Computed properties of V2Nb3Ta2C7 (R3m)

The starting structure is that of TaC (Fm-3m), with 3/7 of the Ta replaced by Nb and 2/7 of the Ta replaced by V in one ordered arrangement.

r2SCAN: meta-GGA DFT (VASP), gave the structure
PBEsol: plane-wave DFT (VASP), relaxed for itself
PET-OMat-S: machine-learned potential, relaxed for itself

Computing times, on virtual CPUs of a shared Intel Xeon server
Method | k-points | One run
r2SCAN (VASP) | 12×12×12 | 6.2 min on 16 CPUs
PBEsol (VASP) | 12×12×12 | 3 min on 16 CPUs
PET-OMat-S | n/a | under 1 s on 1 CPU
One run is the wall time to compute the 14-atom cell from scratch, at fixed geometry with those k-points, plus any analysis of its bands, orbitals and charges, which differs between methods.

The formation energy's elemental references include diamond-cubic C. The density of states is a broadened average over interpolated bands, and can be 20% or more from the value at the Fermi level itself. The k-mesh alone can make changes of about 3% in the density of states, so its trend here is hardly resolved.

The crystal is trigonal (R3m). Its primitive cell in extended XYZ format, in Å:
14
Lattice="0 2.6993 1.5584 0 -2.6993 1.5584 17.6288 0.8998 -1.5584" pbc="T T T"
C 1.293 -0.9 1.558
C 3.91 0 0
C 6.23 0.9 1.558
C 8.795 -0.9 1.558
C 11.42 0 0
C 13.723 0.9 1.558
C 16.337 1.8 0
V 5.055 -0.9 1.558
V 12.555 1.8 0
Nb 2.628 0.9 1.558
Nb 10.142 0.9 1.558
Nb 15.013 0 0
Ta 17.626 0.9 1.558
Ta 7.489 0 0

Method | Formation energy (eV/atom) | Volume per atom (Å³) | Bulk modulus (GPa) | Density of states within 0.4 eV of E_F (states/eV per atom)
r2SCAN | −0.645 | 10.59 | n/a | 0.41
PBEsol | −0.586 | 10.38 | n/a | 0.41
PET-OMat-S | −0.516 | 10.71 | 289 | n/a

It has no band gap in r2SCAN, and the states at the Fermi level are mainly V d and Nb d.

At 0 K, PET-OMat-S finds no imaginary vibration in a supercell of 56 atoms.